Relaxed structures from a DFT study of interstitial As in InN (P63mc)

They can include metastable forms and reference structures, such as a clean host or a free molecule. Learned potentials proposed many of the starting structures, and made any amorphous part.

A periodic cell (AsIn36N36, charge -1), relaxed in r2SCAN:
73
Lattice="10.6423 0 0 5.3212 9.2165 0 0 0 11.4437" pbc="T T T"
In 5.247 5.15 0.014
In 10.614 8.228 0.007
In 7.04 8.265 0.046
In 3.291 2.093 0.12
In 12.325 5.114 0.061
In 14.184 8.321 0.063
N 11.611 2.888 1.243
As 10.768 1.282 1.86
N 8.909 4.984 2.141
N 7.004 2.067 2.16
N 5.304 5.112 2.176
N 12.515 5.278 2.228
N 7.236 7.959 2.206
N 10.657 8.17 2.18
N 14.176 8.21 2.243
N 3.607 1.995 2.275
In 3.528 4.071 2.847
In 7.068 4.1 2.843
In 10.766 4.113 2.768
In 5.337 0.978 2.884
In 8.985 7.008 2.857
In 5.329 7.168 2.853
In 12.434 7.23 2.923
In 8.61 1.015 3.049
In 2.128 0.714 3.148
N 10.676 4.037 4.96
N 3.564 4.082 5.02
N 7.068 4.081 5.014
N 8.919 7.12 5.026
N 5.314 7.151 5.032
N 5.334 0.984 5.056
N 12.403 7.181 5.086
N 8.812 1.004 5.185
N 1.866 0.933 5.261
In 8.874 5.064 5.644
In 10.667 1.994 5.676
In 5.308 5.116 5.745
In 12.439 5.116 5.668
In 3.62 2.074 5.769
In 7.037 2.066 5.785
In 7.121 8.05 5.773
In 14.193 8.145 5.774
In 10.639 8.18 5.799
N 8.782 5.14 7.793
N 12.438 5.157 7.824
N 3.558 2.081 7.902
N 7.005 2.068 7.923
N 10.615 2.06 7.879
N 5.274 5.129 7.916
N 7.07 8.109 7.903
N 14.169 8.169 7.921
N 10.615 8.198 7.96
In 1.797 0.973 8.422
In 10.612 4.193 8.367
In 8.789 1.018 8.489
In 3.502 4.102 8.635
In 7.054 4.114 8.594
In 8.848 7.141 8.633
In 5.259 1.033 8.689
In 5.287 7.167 8.654
In 12.397 7.162 8.653
N 1.758 0.979 10.54
N 10.559 4.359 10.467
N 8.776 1.101 10.635
N 5.196 1.086 10.842
In 10.63 2.231 10.849
N 3.475 4.121 10.793
N 7.03 4.138 10.759
N 5.271 7.208 10.812
N 8.819 7.212 10.785
N 12.419 7.22 10.809
In 7.024 2.078 11.429
In 8.819 5.15 11.415

A periodic cell (AsIn36N36, charge +1), relaxed in r2SCAN:
73
Lattice="10.6423 0 0 5.3212 9.2165 0 0 0 11.4437" pbc="T T T"
In 7.044 2.023 0.044
In 3.679 2.063 0.011
In 12.382 5.003 0.05
In 5.318 5.125 0.002
In 8.815 5.168 0.023
In 10.656 8.142 0.013
In 14.168 8.141 0.009
In 7.048 8.208 0.08
As 11.886 2.28 1.336
N 10.038 2.4 1.637
N 3.802 2.002 2.204
N 7.112 2.039 2.193
N 5.297 5.12 2.163
N 8.789 5.191 2.181
N 7.128 8.112 2.229
N 10.684 8.152 2.175
N 14.233 8.19 2.179
N 12.406 5.104 2.252
In 8.891 1.024 2.819
In 7.059 4.09 2.838
In 5.457 0.945 2.929
In 3.574 4.046 2.874
In 10.52 4.216 2.9
In 5.343 7.136 2.897
In 8.917 7.17 2.907
In 12.456 7.159 2.862
In 2.126 0.809 3.11
N 8.924 1.017 5.011
N 3.573 4.057 5.044
N 7.085 4.092 5
N 12.428 7.163 5.021
N 5.343 0.978 5.091
N 10.626 4.073 5.06
N 5.358 7.148 5.061
N 8.883 7.188 5.072
N 1.822 0.996 5.195
In 7.115 2.055 5.662
In 5.329 5.101 5.744
In 8.823 5.132 5.701
In 12.45 5.114 5.663
In 14.208 8.158 5.681
In 3.613 2.047 5.81
In 10.665 2.035 5.786
In 7.107 8.146 5.831
In 10.675 8.155 5.781
N 7.034 2.059 7.819
N 12.443 5.109 7.823
N 14.176 8.104 7.84
N 5.317 5.109 7.908
N 8.783 5.167 7.851
N 10.646 8.148 7.942
N 3.529 2.033 7.98
N 10.574 2.057 8.033
N 7.072 8.223 7.997
In 8.723 0.917 8.423
In 10.609 4.229 8.422
In 1.756 1.046 8.648
In 5.323 0.988 8.583
In 3.54 4.104 8.599
In 7.078 4.073 8.594
In 5.305 7.148 8.612
In 12.418 7.115 8.623
In 8.848 7.175 8.643
N 8.637 0.88 10.58
N 10.553 4.28 10.564
N 5.322 0.96 10.736
In 10.201 2.215 10.786
N 3.562 4.089 10.755
N 7.088 4.063 10.766
N 12.415 7.071 10.793
N 5.318 7.17 10.773
N 8.819 7.224 10.798
N 1.607 1.121 10.992

A periodic cell (AsIn36N36, charge +3), relaxed in r2SCAN:
73
Lattice="10.6423 0 0 5.3212 9.2165 0 0 0 11.4437" pbc="T T T"
In 8.867 5.115 0.005
In 14.202 8.197 0.01
In 3.538 2.04 0.082
As 0.585 0.346 1.149
N 10.847 1.836 2.243
N 3.629 2.092 2.233
N 7.16 2.06 2.151
N 8.896 5.131 2.168
N 12.43 5.093 2.153
N 5.367 5.163 2.15
N 10.629 8.212 2.15
N 14.159 8.171 2.208
N 7.012 8.472 2.226
In 7.106 4.1 2.841
In 10.684 4.06 2.812
In 12.373 7.14 2.843
In 8.862 7.216 2.805
In 5.395 1.036 2.857
In 8.845 1.004 2.929
In 3.598 4.149 2.86
In 5.295 7.153 2.926
In 2.068 1.188 3.322
N 5.328 1.037 5.014
N 3.564 4.093 5.018
N 7.096 4.095 4.988
N 10.664 4.052 4.993
N 8.842 7.208 4.983
N 12.394 7.155 4.992
N 8.885 1.039 5.08
N 5.343 7.171 5.078
N 1.809 1.042 5.401
In 8.872 5.123 5.591
In 7.086 2.072 5.703
In 5.339 5.099 5.706
In 12.44 5.122 5.673
In 10.654 8.212 5.672
In 14.159 8.172 5.657
In 3.667 2.115 5.844
In 10.602 2.077 5.839
In 7.101 8.138 5.838
N 8.844 5.106 7.759
N 12.465 5.137 7.84
N 10.681 8.221 7.839
N 14.16 8.17 7.803
N 7.039 2.069 7.857
N 5.314 5.056 7.859
N 3.566 2.057 7.99
N 10.6 2.074 8.117
N 7.097 8.137 8.109
In 1.799 1.032 8.437
In 8.73 0.953 8.473
In 10.653 4.246 8.457
In 5.197 7.081 8.478
In 9.002 7.102 8.462
In 5.329 1.015 8.628
In 3.545 4.105 8.63
In 7.104 4.099 8.556
In 12.419 7.169 8.566
N 8.768 0.996 10.648
N 10.659 4.249 10.648
In 10.477 2.204 10.708
N 7.114 4.103 10.729
N 5.249 7.088 10.651
N 9.007 7.104 10.652
N 12.448 7.184 10.736
In 7.146 7.965 10.733
N 5.284 1.032 10.787
N 3.536 4.056 10.788
N 1.677 0.969 11.002
In 7.071 2.06 11.432
In 5.32 5.086 11.432
In 12.449 5.15 11.44
In 10.687 8.204 11.438

A periodic cell (AsIn36N36, atomic moments summing to 0.6 μB), relaxed in r2SCAN:
73
Lattice="10.6423 0 0 5.3212 9.2165 0 0 0 11.4437" pbc="T T T"
In 3.513 2.085 0.014
In 7.106 2.068 0.001
In 5.31 5.163 0.006
In 12.418 5.163 0.015
In 10.63 8.21 0
In 7.075 8.252 0.028
In 14.185 8.273 0.018
N 11.471 2.513 1.69
As 10.449 0.931 1.779
N 3.68 2.085 2.171
N 7.002 2.07 2.177
N 8.9 5.035 2.158
N 5.34 5.162 2.169
N 12.461 5.17 2.17
N 7.216 8.108 2.208
N 14.076 8.093 2.209
N 10.63 8.169 2.17
In 3.568 4.13 2.839
In 10.712 4.11 2.834
In 5.315 7.213 2.848
In 5.316 0.979 2.871
In 7.076 4.106 2.856
In 8.928 7.069 2.874
In 12.354 7.126 2.904
In 2.086 0.957 2.954
In 8.44 0.882 3.177
N 5.305 1.006 5.04
N 3.551 4.114 5.012
N 7.068 4.105 5.025
N 10.629 4.062 5.004
N 8.886 7.147 5.038
N 5.307 7.185 5.02
N 1.797 1.025 5.073
N 12.379 7.16 5.07
N 8.765 1.001 5.263
In 10.623 2.022 5.705
In 3.572 2.089 5.73
In 5.311 5.149 5.73
In 8.851 5.104 5.703
In 12.41 5.106 5.702
In 7.1 8.158 5.7
In 6.993 2.103 5.808
In 14.169 8.119 5.786
In 10.626 8.193 5.774
N 3.567 2.083 7.871
N 7.028 2.088 7.935
N 10.639 2.063 7.893
N 5.302 5.146 7.899
N 8.821 5.139 7.86
N 12.424 5.146 7.858
N 7.079 8.166 7.852
N 10.619 8.209 7.932
N 14.174 8.173 7.926
In 1.814 1 8.462
In 8.813 1.029 8.487
In 10.625 4.168 8.469
In 5.288 1.036 8.644
In 3.532 4.116 8.593
In 7.066 4.126 8.614
In 5.312 7.186 8.62
In 8.842 7.174 8.598
In 12.393 7.174 8.614
N 1.861 1.012 10.596
N 8.84 1.092 10.633
N 10.639 4.25 10.617
N 5.312 1.052 10.795
N 3.539 4.129 10.758
N 7.081 4.127 10.776
N 5.31 7.209 10.778
N 8.845 7.196 10.76
N 12.421 7.215 10.765
In 10.734 2.167 10.961
In 8.86 5.149 11.431

A periodic cell (AsIn36N36, charge +2, atomic moments summing to 0.7 μB), relaxed in r2SCAN:
73
Lattice="10.6423 0 0 5.3212 9.2165 0 0 0 11.4437" pbc="T T T"
In 7.049 2.029 0.032
In 5.325 5.14 0.002
In 12.388 5.052 0.035
In 8.806 5.176 0.005
In 10.652 8.139 0.016
In 14.163 8.142 0.008
In 7.049 8.213 0.071
As 1.324 2.287 1.258
N 10.209 2.281 1.738
N 3.759 1.996 2.189
N 7.121 2.031 2.188
N 5.303 5.117 2.162
N 12.4 5.084 2.233
N 8.804 5.151 2.163
N 7.117 8.134 2.225
N 10.668 8.145 2.177
N 14.219 8.171 2.174
In 8.866 0.984 2.845
In 7.059 4.087 2.846
In 5.455 0.938 2.924
In 3.574 4.064 2.883
In 10.534 4.199 2.921
In 5.332 7.134 2.9
In 8.906 7.137 2.897
In 12.441 7.141 2.863
In 2.173 0.772 3.148
N 8.91 1.016 5.021
N 3.565 4.064 5.046
N 7.081 4.098 5.002
N 12.415 7.158 5.017
N 5.326 0.986 5.079
N 10.621 4.076 5.071
N 5.348 7.154 5.058
N 8.864 7.189 5.059
N 1.809 1.014 5.196
In 7.101 2.06 5.664
In 5.324 5.109 5.745
In 8.82 5.135 5.712
In 12.441 5.115 5.682
In 14.195 8.153 5.683
In 10.642 2.044 5.798
In 3.61 2.063 5.825
In 7.092 8.147 5.833
In 10.66 8.157 5.761
N 7.03 2.065 7.818
N 12.435 5.112 7.84
N 14.172 8.109 7.837
N 5.314 5.119 7.909
N 8.786 5.17 7.863
N 10.636 8.152 7.922
N 3.532 2.044 7.995
N 7.066 8.232 7.998
N 10.569 2.062 8.054
In 8.713 0.918 8.415
In 10.606 4.236 8.448
In 5.328 0.983 8.569
In 1.756 1.054 8.624
In 3.54 4.12 8.601
In 7.072 4.078 8.587
In 12.409 7.128 8.603
In 5.297 7.156 8.61
In 8.845 7.184 8.633
N 8.637 0.881 10.582
N 10.562 4.251 10.607
N 5.345 0.947 10.726
In 10.199 2.193 10.768
N 3.559 4.102 10.765
N 7.083 4.065 10.76
N 12.408 7.09 10.774
N 5.319 7.186 10.773
N 8.816 7.231 10.793
N 1.618 1.156 11.023
In 3.734 2.076 11.406

A periodic cell (AsIn70N70, charge +3), relaxed in r2SCAN:
141
Lattice="10.6423 6.1444 -5.7219 3.5474 12.2887 5.7219 12.4161 -3.0722 5.7219" pbc="T T T"
As 11.196 6.474 -4.58
N 8.824 5.094 -3.545
N 12.309 5.383 -3.518
N 10.82 7.968 -3.501
In 7.061 4.075 -2.848
In 10.584 4.07 -2.811
In 8.815 7.128 -2.807
In 12.715 7.335 -2.447
N 7.09 4.091 -0.683
N 10.642 4.115 -0.675
N 14.159 4.142 -0.744
N 17.702 4.098 -0.684
N 8.886 7.155 -0.671
N 10.668 10.188 -0.743
N 12.402 13.277 -0.684
N 15.982 7.187 -0.645
N 14.217 10.243 -0.645
N 1.681 0.97 -0.425
N 12.478 7.2 -0.396
In 7.083 2.053 0.009
In 10.604 2.062 -0.013
In 14.211 2.089 -0.046
In 5.321 5.104 0.008
In 8.852 5.108 0.03
In 15.943 5.135 0.012
In 19.461 5.129 0.004
In 7.09 8.151 -0.011
In 17.761 8.207 0.048
In 12.421 11.235 0.012
In 8.916 11.259 -0.044
In 15.989 11.274 0.048
In 14.175 14.285 0.005
In 3.556 2.051 0.076
In 12.408 5.091 0.075
In 10.616 8.196 0.074
In 14.294 8.249 0.176
N 10.6 2.089 2.146
N 14.244 2.098 2.121
N 7.11 8.135 2.149
N 8.937 11.283 2.123
N 5.295 -0.984 2.171
N 17.73 2.041 2.163
N 3.642 2.101 2.229
N 7.123 2.067 2.173
N 1.798 5.076 2.171
N 5.353 5.132 2.173
N 8.871 5.12 2.186
N 12.417 5.106 2.222
N 15.977 5.139 2.18
N 19.529 5.118 2.176
N 21.316 8.135 2.185
N 10.633 8.198 2.221
N 17.763 8.203 2.223
N 12.441 11.264 2.181
N 15.986 11.279 2.223
N 19.5 11.257 2.218
N 10.633 14.332 2.163
N 14.198 14.352 2.176
N 17.704 14.389 2.186
N 14.232 8.215 2.317
In 12.426 1.201 2.737
In 7.249 10.161 2.742
In 17.736 4.083 2.849
In 23.101 7.118 2.815
In 12.405 13.316 2.848
In 17.717 16.443 2.814
In 5.4 1.047 2.912
In 8.871 1.033 2.876
In 15.966 1.038 2.869
In 3.607 4.15 2.912
In 7.107 4.102 2.889
In 10.628 4.116 2.9
In 14.212 4.123 2.883
In 8.88 7.144 2.899
In 5.332 7.163 2.877
In 12.418 7.168 2.865
In 16.01 7.162 2.929
In 19.52 7.157 2.899
In 10.677 10.244 2.882
In 17.736 10.239 2.941
In 21.288 10.218 2.858
In 14.209 10.281 2.93
In 8.883 13.306 2.869
In 15.959 13.323 2.9
In 19.495 13.324 2.858
N 10.529 -2.072 4.926
N 12.418 1.184 4.939
N 3.475 10.153 4.932
N 7.237 10.159 4.943
In 12.244 -0.864 5.007
N 8.874 1.026 5.044
N 15.955 0.989 5.038
N 14.194 4.091 5.039
N 17.742 4.067 5.012
N 5.328 7.168 5.045
N 12.403 7.157 5.029
N 10.642 10.241 5.038
N 21.288 10.234 5.024
In 5.377 11.03 5.038
N 8.836 13.319 5.038
N 12.394 13.328 5.011
N 19.509 13.316 5.023
N 23.05 13.305 5.022
N 7.099 4.096 5.058
N 10.632 4.109 5.063
N 8.878 7.148 5.063
N 15.994 7.155 5.107
N 19.524 7.153 5.083
N 14.196 10.268 5.11
N 15.958 13.327 5.084
N 17.725 10.232 5.153
In 10.614 2.081 5.742
In 14.225 2.059 5.733
In 12.421 5.118 5.722
In 15.976 5.079 5.713
In 7.112 8.146 5.742
In 10.646 8.193 5.722
In 14.173 8.178 5.666
In 8.9 11.286 5.733
In 12.388 11.293 5.71
In 19.539 11.279 5.71
In 23.059 11.259 5.718
In 21.282 14.337 5.718
In 24.813 14.325 5.707
In 8.863 5.114 5.766
In 17.759 8.165 5.785
In 15.953 11.294 5.786
N 14.132 8.154 7.832
N 15.955 5.041 7.873
N 12.413 5.094 7.892
N 10.62 8.2 7.892
N 12.342 11.295 7.87
N 19.524 11.27 7.908
N 17.751 8.139 8.08
N 15.926 11.301 8.087
In 17.762 10.25 8.426
In 15.846 7.077 8.47
In 14.048 10.178 8.463
In 14.169 4.058 8.591
In 12.367 7.138 8.577
In 10.599 10.238 8.591

A periodic cell (AsIn36N36, charge +3), relaxed in r2SCAN:
73
Lattice="10.6423 0 0 5.3212 9.2165 0 0 0 11.4437" pbc="T T T"
As 10.644 0.016 1.427
N 3.584 2.067 2.127
N 7.067 2.067 2.127
N 5.327 5.083 2.123
N 8.858 5.113 2.137
N 12.429 5.112 2.14
N 10.643 8.202 2.14
N 10.653 1.812 2.171
N 6.899 8.321 2.162
N 14.389 8.31 2.152
In 5.323 1.036 2.849
In 3.564 4.091 2.848
In 10.642 4.119 2.834
In 8.889 7.156 2.833
In 12.394 7.154 2.835
In 7.084 4.089 2.851
In 1.982 1.143 3.084
In 8.665 1.136 3.082
In 5.32 6.939 3.069
N 5.329 1.034 5.001
N 3.563 4.094 5.001
N 7.096 4.093 5.003
N 10.649 4.077 4.976
N 8.857 7.181 4.971
N 12.44 7.181 4.975
N 5.328 7.149 5.147
N 1.799 1.037 5.16
N 8.86 1.035 5.157
In 8.868 5.12 5.67
In 12.433 5.117 5.667
In 10.649 8.205 5.67
In 3.606 2.079 5.777
In 7.055 2.079 5.776
In 10.65 2.075 5.775
In 5.331 5.068 5.772
In 7.122 8.182 5.769
In 14.178 8.181 5.774
N 8.862 5.116 7.832
N 12.424 5.112 7.828
N 10.641 8.196 7.832
N 3.571 2.057 7.911
N 7.071 2.057 7.91
N 10.643 2.062 7.93
N 5.322 5.086 7.906
N 7.107 8.181 7.921
N 14.177 8.178 7.928
In 1.798 1.031 8.518
In 8.844 1.032 8.514
In 10.642 4.137 8.515
In 5.324 7.134 8.516
In 8.9 7.147 8.519
In 12.38 7.144 8.517
In 5.321 1.008 8.582
In 3.538 4.099 8.577
In 7.105 4.098 8.577
N 1.807 1.04 10.701
N 5.33 1.02 10.746
N 8.852 1.039 10.696
N 3.55 4.097 10.74
N 7.107 4.095 10.741
N 10.647 4.163 10.704
N 5.33 7.133 10.695
N 8.924 7.14 10.707
N 12.374 7.14 10.704
In 10.651 2.127 11.154
In 7.161 8.155 11.176
In 14.138 8.153 11.163
In 3.565 2.054 11.399
In 7.096 2.052 11.4
In 5.33 5.107 11.395
In 8.858 5.114 11.412
In 12.44 5.114 11.413
In 10.65 8.208 11.413

A periodic cell (AsIn36N36, charge +3), relaxed in HSE06:
73
Lattice="10.6423 0 0 5.3212 9.2165 0 0 0 11.4437" pbc="T T T"
In 14.214 8.206 0.011
In 3.552 2.05 0.122
As 0.596 0.366 1.245
N 7.165 2.059 2.144
N 8.895 5.13 2.147
N 12.421 5.086 2.146
N 5.368 5.168 2.143
N 10.62 8.207 2.144
N 14.138 8.161 2.202
N 3.634 2.093 2.286
N 6.995 8.481 2.335
N 10.848 1.82 2.372
In 5.408 1.027 2.85
In 7.108 4.101 2.832
In 10.674 4.055 2.801
In 12.361 7.132 2.838
In 8.855 7.209 2.795
In 8.83 0.985 2.934
In 3.596 4.164 2.851
In 5.272 7.152 2.923
In 2.084 1.19 3.393
N 5.344 1.022 5.006
N 3.56 4.117 5.008
N 7.091 4.093 4.986
N 10.656 4.071 4.981
N 8.853 7.193 4.971
N 12.384 7.15 4.992
N 8.858 1.02 5.081
N 5.313 7.158 5.071
N 1.818 1.046 5.505
In 8.867 5.12 5.603
In 7.085 2.07 5.713
In 5.336 5.102 5.715
In 12.431 5.123 5.684
In 10.65 8.203 5.684
In 14.144 8.162 5.675
In 10.553 2.097 5.771
In 3.735 2.157 5.814
In 7.091 8.084 5.769
N 8.842 5.106 7.767
N 12.459 5.134 7.847
N 10.674 8.217 7.849
N 14.156 8.164 7.817
N 7.039 2.063 7.864
N 5.31 5.063 7.866
In 1.8 1.031 8.039
N 3.596 2.075 7.954
N 7.094 8.129 8.04
N 10.593 2.074 8.057
In 8.739 0.955 8.473
In 10.648 4.232 8.453
In 5.21 7.091 8.484
In 8.982 7.107 8.463
In 5.324 1.013 8.637
In 3.542 4.102 8.636
In 7.098 4.096 8.559
In 12.415 7.165 8.574
N 8.797 1.004 10.641
N 10.662 4.212 10.642
In 10.553 2.151 10.665
N 7.114 4.103 10.726
N 5.275 7.112 10.652
N 8.98 7.122 10.65
N 12.45 7.184 10.74
In 7.145 8.051 10.73
N 5.287 1.038 10.796
N 3.543 4.056 10.796
N 1.675 0.973 11.228
In 7.091 2.061 11.423
In 5.332 5.102 11.423
In 8.87 5.113 11.426
In 12.445 5.145 11.433
In 10.684 8.203 11.432

A periodic cell (AsIn36N36, charge +2, net moment 1 μB), relaxed in HSE06:
73
Lattice="10.6423 0 0 5.3212 9.2165 0 0 0 11.4437" pbc="T T T"
In 14.215 8.208 0.013
In 3.559 2.053 0.125
As 0.602 0.355 1.242
N 7.163 2.061 2.143
N 8.896 5.13 2.146
N 12.421 5.088 2.145
N 5.368 5.168 2.142
N 10.62 8.209 2.145
N 14.135 8.16 2.203
N 3.634 2.095 2.289
N 7.002 8.483 2.348
N 10.848 1.815 2.366
In 7.109 4.102 2.831
In 10.675 4.053 2.799
In 12.358 7.131 2.84
In 8.854 7.21 2.796
In 5.408 1.028 2.853
In 8.83 0.985 2.929
In 3.596 4.165 2.853
In 5.272 7.152 2.922
In 2.081 1.193 3.398
N 5.344 1.021 5.009
N 3.558 4.118 5.008
N 7.089 4.092 4.985
N 10.655 4.068 4.976
N 12.383 7.149 4.992
N 8.852 7.191 4.971
N 8.857 1.018 5.076
N 5.311 7.158 5.07
N 1.813 1.043 5.508
In 8.867 5.118 5.601
In 7.086 2.069 5.713
In 5.335 5.102 5.715
In 12.428 5.12 5.684
In 10.648 8.202 5.684
In 14.144 8.163 5.676
In 10.549 2.097 5.776
In 3.732 2.155 5.809
In 7.091 8.081 5.775
N 8.844 5.106 7.765
N 12.459 5.134 7.848
N 10.675 8.219 7.847
N 14.154 8.166 7.818
N 7.041 2.062 7.864
N 5.309 5.064 7.867
In 1.802 1.033 8.04
N 3.6 2.077 7.951
N 10.593 2.074 8.06
N 7.096 8.13 8.052
In 8.74 0.955 8.477
In 10.648 4.233 8.455
In 5.205 7.089 8.483
In 8.988 7.104 8.463
In 5.325 1.013 8.635
In 3.542 4.103 8.636
In 7.099 4.097 8.556
In 12.414 7.165 8.575
N 8.797 1.006 10.644
N 10.659 4.208 10.643
N 8.978 7.123 10.649
In 10.56 2.147 10.663
N 7.112 4.104 10.723
N 5.273 7.115 10.651
N 12.45 7.186 10.741
In 7.144 8.059 10.699
N 5.288 1.037 10.795
N 3.542 4.059 10.796
N 1.685 0.971 11.234
In 7.091 2.064 11.423
In 5.333 5.105 11.422
In 8.869 5.115 11.426
In 12.442 5.146 11.431
In 10.682 8.201 11.432

A periodic cell (AsIn36N36, charge -1), relaxed in HSE06:
73
Lattice="10.6423 0 0 5.3212 9.2165 0 0 0 11.4437" pbc="T T T"
In 5.266 5.149 0.024
In 12.346 5.106 0.046
In 10.625 8.213 0.014
In 7.045 8.268 0.048
In 3.37 2.075 0.081
In 14.201 8.312 0.06
N 11.468 2.872 1.321
As 10.736 1.239 1.904
N 8.882 5.009 2.137
N 3.598 2.008 2.239
N 7.001 2.068 2.159
N 5.296 5.119 2.185
N 12.497 5.26 2.206
N 7.235 7.968 2.205
N 10.647 8.175 2.187
N 14.16 8.183 2.235
In 3.514 4.077 2.846
In 7.064 4.098 2.845
In 10.731 4.148 2.786
In 5.327 0.992 2.88
In 8.972 7.016 2.868
In 5.329 7.179 2.859
In 12.421 7.208 2.91
In 8.589 0.982 3.043
In 2.138 0.723 3.128
N 10.662 4.045 4.969
N 3.556 4.083 5.021
N 7.068 4.083 5.016
N 8.909 7.124 5.037
N 5.314 7.157 5.04
N 5.326 0.995 5.051
N 12.399 7.173 5.076
N 1.871 0.94 5.236
N 8.795 0.994 5.179
In 10.657 1.987 5.644
In 5.307 5.118 5.734
In 8.864 5.072 5.663
In 12.43 5.112 5.678
In 3.61 2.072 5.779
In 7.037 2.067 5.784
In 7.115 8.074 5.779
In 14.183 8.143 5.775
In 10.64 8.183 5.782
N 10.622 2.059 7.839
N 8.79 5.144 7.81
N 12.44 5.157 7.83
N 3.565 2.079 7.912
N 7.019 2.072 7.923
N 5.283 5.131 7.907
N 7.073 8.128 7.911
N 10.622 8.198 7.946
N 14.171 8.17 7.923
In 1.79 0.993 8.447
In 10.616 4.178 8.373
In 8.81 1.026 8.491
In 3.514 4.107 8.622
In 7.057 4.116 8.598
In 5.292 7.165 8.645
In 8.852 7.154 8.625
In 12.399 7.166 8.649
In 5.277 1.029 8.674
N 10.579 4.345 10.47
N 1.769 1.006 10.57
N 8.801 1.098 10.637
N 5.239 1.063 10.825
N 3.496 4.112 10.786
N 7.043 4.133 10.762
N 5.286 7.203 10.804
N 8.825 7.216 10.778
N 12.43 7.213 10.805
In 10.636 2.235 10.903
In 7.049 2.072 11.428
In 8.835 5.153 11.41

A periodic cell (AsIn36N36, charge +1), relaxed in HSE06:
73
Lattice="10.6423 0 0 5.3212 9.2165 0 0 0 11.4437" pbc="T T T"
In 7.032 2.033 0.021
In 3.667 2.077 0.025
In 12.382 5.013 0.041
In 5.312 5.131 0.009
In 8.807 5.176 0.007
In 10.648 8.15 0.018
In 14.158 8.143 0.003
In 7.049 8.207 0.076
As 11.9 2.231 1.37
N 10.089 2.368 1.692
N 3.807 2.009 2.215
N 7.119 2.041 2.169
N 5.303 5.117 2.172
N 12.412 5.108 2.232
N 8.805 5.169 2.165
N 7.144 8.086 2.227
N 10.681 8.153 2.185
N 14.23 8.188 2.171
In 8.876 1.016 2.817
In 7.068 4.084 2.838
In 5.47 0.956 2.925
In 3.571 4.05 2.883
In 10.542 4.215 2.879
In 5.339 7.14 2.895
In 8.924 7.138 2.905
In 12.458 7.154 2.866
In 2.172 0.769 3.112
N 8.913 1.018 5.005
N 7.088 4.092 5.004
N 10.632 4.074 5.035
N 12.427 7.16 5.028
N 5.345 0.989 5.087
N 3.567 4.065 5.053
N 5.349 7.155 5.059
N 8.88 7.178 5.07
N 1.83 0.989 5.181
In 10.662 2.034 5.746
In 7.114 2.055 5.683
In 5.327 5.108 5.739
In 8.836 5.122 5.705
In 12.441 5.112 5.682
In 14.203 8.165 5.691
In 3.609 2.052 5.809
In 7.103 8.143 5.827
In 10.668 8.164 5.767
N 7.034 2.061 7.838
N 12.433 5.113 7.842
N 14.17 8.121 7.85
N 5.312 5.116 7.903
N 8.795 5.16 7.854
N 10.637 8.16 7.928
N 3.521 2.035 7.976
N 10.584 2.054 7.982
N 7.068 8.222 7.991
In 8.741 0.939 8.431
In 10.609 4.205 8.44
In 1.742 1.05 8.633
In 5.312 0.994 8.586
In 3.54 4.104 8.598
In 7.073 4.085 8.59
In 12.406 7.127 8.611
In 5.299 7.154 8.613
In 8.848 7.178 8.628
N 8.644 0.898 10.586
N 10.55 4.259 10.582
N 5.306 0.969 10.74
N 3.558 4.093 10.755
N 7.079 4.076 10.759
N 12.402 7.084 10.781
N 5.311 7.174 10.775
N 8.819 7.226 10.786
In 10.198 2.217 10.853
N 1.602 1.116 11.01

A periodic cell (AsIn36N36, net moment 1 μB), relaxed in HSE06:
73
Lattice="10.6423 0 0 5.3212 9.2165 0 0 0 11.4437" pbc="T T T"
In 3.523 2.081 0.008
In 7.108 2.067 0
In 5.311 5.159 0.012
In 12.418 5.157 0.013
In 10.631 8.209 0.003
In 7.071 8.252 0.025
In 14.189 8.27 0.015
N 11.434 2.504 1.717
As 10.429 0.941 1.799
N 3.667 2.083 2.167
N 7.001 2.07 2.176
N 8.893 5.043 2.157
N 5.335 5.161 2.175
N 12.456 5.169 2.166
N 7.203 8.121 2.203
N 14.086 8.106 2.204
N 10.63 8.176 2.174
In 3.559 4.127 2.838
In 10.705 4.126 2.837
In 5.31 0.99 2.871
In 7.075 4.105 2.858
In 8.919 7.079 2.869
In 12.361 7.129 2.893
In 5.314 7.214 2.852
In 2.082 0.956 2.957
In 8.436 0.88 3.171
N 5.307 1.01 5.04
N 3.551 4.11 5.012
N 7.071 4.104 5.027
N 10.632 4.063 5.005
N 8.884 7.149 5.035
N 5.306 7.183 5.024
N 1.798 1.022 5.074
N 12.384 7.162 5.061
N 8.768 1.002 5.253
In 10.624 2.022 5.703
In 3.571 2.086 5.736
In 5.311 5.144 5.728
In 8.854 5.106 5.701
In 12.414 5.109 5.7
In 7.098 8.157 5.704
In 6.999 2.101 5.808
In 14.169 8.126 5.783
In 10.629 8.192 5.761
N 3.57 2.082 7.877
N 7.035 2.087 7.936
N 10.64 2.062 7.887
N 5.305 5.142 7.898
N 8.825 5.139 7.857
N 12.427 5.145 7.856
N 7.082 8.166 7.857
N 10.623 8.204 7.922
N 14.175 8.173 7.923
In 1.812 1.002 8.466
In 8.819 1.027 8.497
In 10.627 4.163 8.469
In 5.296 1.03 8.635
In 3.536 4.117 8.595
In 7.07 4.125 8.612
In 5.312 7.182 8.616
In 8.848 7.173 8.598
In 12.397 7.173 8.612
N 1.86 1.016 10.602
N 8.851 1.091 10.646
N 10.639 4.245 10.617
N 5.317 1.048 10.787
N 3.541 4.126 10.759
N 7.082 4.125 10.775
N 5.31 7.204 10.776
N 8.845 7.197 10.761
N 12.421 7.211 10.765
In 10.739 2.168 10.974
In 8.86 5.148 11.43
